Relaxed structures: Hf2ZrS4Se2

In Hf2ZrS4Se2, one Se atom in 8 (next to 3 Hf) was replaced by Br, Sb or I. All runs used one cell of 36 atoms, in which the atoms and the lattice relaxed.

Br substituting for Se (next to 3 Hf) in Hf2ZrS4Se2 (P3m1), 1 in 8, spin-polarized, relaxed in r2SCAN+D3(BJ):
{"group": "P3m1", "cell": {"a": 7.345, "c": 18.005}, "sites": [["Br", "1a", 0, 0, 0.7566], ["Hf", "1b", "1/3", "2/3", 0.0031], ["Hf", "1b", "1/3", "2/3", 0.6632], ["Hf", "3d", 0.3335, 0.1668, 0.0032], ["Hf", "3d", 0.3432, 0.1716, 0.6613], ["S", "1a", 0, 0, 0.0815], ["S", "1c", "2/3", "1/3", 0.2475], ["S", "1c", "2/3", "1/3", 0.5819], ["S", "1c", "2/3", "1/3", 0.9242], ["S", "3d", 0.0002, 0.5001, 0.0816], ["S", "3d", 0.1648, 0.3297, 0.5864], ["S", "3d", 0.1666, 0.3332, 0.2473], ["S", "3d", 0.1667, 0.3334, 0.924], ["Se", "1a", 0, 0, 0.4171], ["Se", "3d", 0.0003, 0.5001, 0.4172], ["Se", "3d", 0.501, 0.0021, 0.7528], ["Zr", "1b", "1/3", "2/3", 0.3259], ["Zr", "3d", 0.3332, 0.1666, 0.3261]]}

Br substituting for Se (next to 3 Hf) in Hf2ZrS4Se2 (P3m1), 1 in 8, spin-polarized, relaxed in rVV10:
{"group": "P3m1", "cell": {"a": 7.422, "c": 17.963}, "sites": [["Br", "1a", 0, 0, 0.7587], ["Hf", "1b", "1/3", "2/3", 0.0031], ["Hf", "1b", "1/3", "2/3", 0.6632], ["Hf", "3d", 0.3335, 0.1668, 0.0031], ["Hf", "3d", 0.3435, 0.1717, 0.6613], ["S", "1a", 0, 0, 0.0827], ["S", "1c", "2/3", "1/3", 0.246], ["S", "1c", "2/3", "1/3", 0.5807], ["S", "1c", "2/3", "1/3", 0.9228], ["S", "3d", 0.0001, 0.5001, 0.0827], ["S", "3d", 0.1648, 0.3296, 0.5854], ["S", "3d", 0.1666, 0.3332, 0.2458], ["S", "3d", 0.1668, 0.3335, 0.9227], ["Se", "1a", 0, 0, 0.4185], ["Se", "3d", 0.0004, 0.5002, 0.4185], ["Se", "3d", 0.501, 0.0021, 0.755], ["Zr", "1b", "1/3", "2/3", 0.3251], ["Zr", "3d", 0.3332, 0.1666, 0.3253]]}

Br substituting for Se (next to 3 Hf) in Hf2ZrS4Se2 (P3m1), 1 in 8, spin-polarized, relaxed in HSE06+D3(BJ):
{"group": "P3m1", "cell": {"a": 7.256, "c": 17.399}, "sites": [["Br", "1a", 0, 0, 0.7594], ["Hf", "1b", "1/3", "2/3", 0.0034], ["Hf", "1b", "1/3", "2/3", 0.663], ["Hf", "3d", 0.3336, 0.1668, 0.0032], ["Hf", "3d", 0.3425, 0.1712, 0.6611], ["S", "1a", 0, 0, 0.0851], ["S", "1c", "2/3", "1/3", 0.2447], ["S", "1c", "2/3", "1/3", 0.578], ["S", "1c", "2/3", "1/3", 0.9207], ["S", "3d", 0.0001, 0.5, 0.0852], ["S", "3d", 0.165, 0.33, 0.5823], ["S", "3d", 0.1666, 0.3331, 0.2445], ["S", "3d", 0.1669, 0.3337, 0.9207], ["Se", "1a", 0, 0, 0.4204], ["Se", "3d", 0.0005, 0.5003, 0.4204], ["Se", "3d", 0.501, 0.002, 0.7562], ["Zr", "1b", "1/3", "2/3", 0.3259], ["Zr", "3d", 0.3333, 0.1666, 0.3263]]}

Sb substituting for Se (next to 3 Hf) in Hf2ZrS4Se2 (P3m1), 1 in 8, relaxed in r2SCAN+D3(BJ):
{"group": "P3m1", "cell": {"a": 7.347, "c": 18.177}, "sites": [["Hf", "1b", "1/3", "2/3", 0.0051], ["Hf", "1b", "1/3", "2/3", 0.6613], ["Hf", "3d", 0.3337, 0.1669, 0.0057], ["Hf", "3d", 0.335, 0.1675, 0.6571], ["S", "1a", 0, 0, 0.0833], ["S", "1c", "2/3", "1/3", 0.2477], ["S", "1c", "2/3", "1/3", 0.5816], ["S", "1c", "2/3", "1/3", 0.9272], ["S", "3d", 0, 0.5, 0.0835], ["S", "3d", 0.1666, 0.3332, 0.9276], ["S", "3d", 0.1666, 0.3332, 0.2477], ["S", "3d", 0.1677, 0.3354, 0.583], ["Sb", "1a", 0, 0, 0.7681], ["Se", "1a", 0, 0, 0.4156], ["Se", "3d", 0.0002, 0.5001, 0.4156], ["Se", "3d", 0.5002, 0.0005, 0.7494], ["Zr", "1b", "1/3", "2/3", 0.3253], ["Zr", "3d", 0.3333, 0.1667, 0.3254]]}

Sb substituting for Se (next to 3 Hf) in Hf2ZrS4Se2 (P3m1), 1 in 8, relaxed in rVV10:
{"group": "P3m1", "cell": {"a": 7.421, "c": 18.14}, "sites": [["Hf", "1b", "1/3", "2/3", 0.0046], ["Hf", "1b", "1/3", "2/3", 0.6615], ["Hf", "3d", 0.334, 0.167, 0.006], ["Hf", "3d", 0.3348, 0.1674, 0.6567], ["S", "1a", 0, 0, 0.0846], ["S", "1c", "2/3", "1/3", 0.2463], ["S", "1c", "2/3", "1/3", 0.5802], ["S", "1c", "2/3", "1/3", 0.926], ["S", "3d", 0.0004, 0.5002, 0.0847], ["S", "3d", 0.1664, 0.3327, 0.9264], ["S", "3d", 0.1666, 0.3331, 0.2462], ["S", "3d", 0.1679, 0.3359, 0.5818], ["Sb", "1a", 0, 0, 0.7703], ["Se", "1a", 0, 0, 0.4171], ["Se", "3d", 0.0003, 0.5002, 0.4169], ["Se", "3d", 0.5005, 0.001, 0.7515], ["Zr", "1b", "1/3", "2/3", 0.3245], ["Zr", "3d", 0.3333, 0.1667, 0.3247]]}

Sb substituting for Se (next to 3 Hf) in Hf2ZrS4Se2 (P3m1), 1 in 8, relaxed in HSE06+D3(BJ):
{"group": "P3m1", "cell": {"a": 7.256, "c": 17.528}, "sites": [["Hf", "1b", "1/3", "2/3", 0.0045], ["Hf", "1b", "1/3", "2/3", 0.6621], ["Hf", "3d", 0.3338, 0.1669, 0.0053], ["Hf", "3d", 0.3348, 0.1674, 0.6571], ["S", "1a", 0, 0, 0.0864], ["S", "1c", "2/3", "1/3", 0.2448], ["S", "1c", "2/3", "1/3", 0.578], ["S", "1c", "2/3", "1/3", 0.923], ["S", "3d", 0.0004, 0.5002, 0.0866], ["S", "3d", 0.1664, 0.3328, 0.9234], ["S", "3d", 0.1666, 0.3332, 0.2447], ["S", "3d", 0.1683, 0.3366, 0.5794], ["Sb", "1a", 0, 0, 0.772], ["Se", "1a", 0, 0, 0.4192], ["Se", "3d", 0.0003, 0.5002, 0.4191], ["Se", "3d", 0.5006, 0.0013, 0.7537], ["Zr", "1b", "1/3", "2/3", 0.3253], ["Zr", "3d", 0.3334, 0.1667, 0.3257]]}

I substituting for Se (next to 3 Hf) in Hf2ZrS4Se2 (P3m1), 1 in 8, spin-polarized, relaxed in r2SCAN+D3(BJ):
{"group": "P3m1", "cell": {"a": 7.361, "c": 18.143}, "sites": [["Hf", "1b", "1/3", "2/3", 0.0062], ["Hf", "1b", "1/3", "2/3", 0.6601], ["Hf", "3d", 0.3338, 0.1669, 0.0056], ["Hf", "3d", 0.3443, 0.1722, 0.6578], ["I", "1a", 0, 0, 0.7653], ["S", "1a", 0, 0, 0.083], ["S", "1c", "2/3", "1/3", 0.2481], ["S", "1c", "2/3", "1/3", 0.5788], ["S", "1c", "2/3", "1/3", 0.927], ["S", "3d", 0.1649, 0.3298, 0.5842], ["S", "3d", 0.1666, 0.3332, 0.2478], ["S", "3d", 0.1672, 0.3345, 0.9274], ["S", "3d", 0.5002, 0.0004, 0.0834], ["Se", "1a", 0, 0, 0.416], ["Se", "3d", 0.0004, 0.5002, 0.416], ["Se", "3d", 0.501, 0.002, 0.7487], ["Zr", "1b", "1/3", "2/3", 0.3256], ["Zr", "3d", 0.3332, 0.1666, 0.3258]]}

I substituting for Se (next to 3 Hf) in Hf2ZrS4Se2 (P3m1), 1 in 8, spin-polarized, relaxed in rVV10:
{"group": "P3m1", "cell": {"a": 7.438, "c": 18.097}, "sites": [["Hf", "1b", "1/3", "2/3", 0.0062], ["Hf", "1b", "1/3", "2/3", 0.6605], ["Hf", "3d", 0.3339, 0.1669, 0.0054], ["Hf", "3d", 0.3446, 0.1723, 0.6578], ["I", "1a", 0, 0, 0.7673], ["S", "1a", 0, 0, 0.084], ["S", "1c", "2/3", "1/3", 0.2466], ["S", "1c", "2/3", "1/3", 0.5775], ["S", "1c", "2/3", "1/3", 0.9254], ["S", "3d", 0.1649, 0.3299, 0.5833], ["S", "3d", 0.1666, 0.3331, 0.2463], ["S", "3d", 0.1674, 0.3348, 0.926], ["S", "3d", 0.5003, 0.0005, 0.0845], ["Se", "1a", 0, 0, 0.4174], ["Se", "3d", 0.0005, 0.5003, 0.4174], ["Se", "3d", 0.5011, 0.0022, 0.7511], ["Zr", "1b", "1/3", "2/3", 0.3247], ["Zr", "3d", 0.3332, 0.1666, 0.3251]]}

I substituting for Se (next to 3 Hf) in Hf2ZrS4Se2 (P3m1), 1 in 8, spin-polarized, relaxed in HSE06+D3(BJ):
{"group": "P3m1", "cell": {"a": 7.27, "c": 17.511}, "sites": [["Hf", "1b", "1/3", "2/3", 0.0064], ["Hf", "1b", "1/3", "2/3", 0.6607], ["Hf", "3d", 0.3339, 0.1669, 0.0052], ["Hf", "3d", 0.3437, 0.1718, 0.6578], ["I", "1a", 0, 0, 0.768], ["S", "1a", 0, 0, 0.0861], ["S", "1c", "2/3", "1/3", 0.2452], ["S", "1c", "2/3", "1/3", 0.5751], ["S", "1c", "2/3", "1/3", 0.9228], ["S", "3d", 0.1654, 0.3308, 0.5805], ["S", "3d", 0.1664, 0.3328, 0.2448], ["S", "3d", 0.1677, 0.3353, 0.9237], ["S", "3d", 0.5004, 0.0008, 0.0867], ["Se", "1a", 0, 0, 0.4195], ["Se", "3d", 0.0008, 0.5004, 0.4193], ["Se", "3d", 0.5012, 0.0024, 0.7529], ["Zr", "1b", "1/3", "2/3", 0.3254], ["Zr", "3d", 0.3333, 0.1666, 0.3261]]}
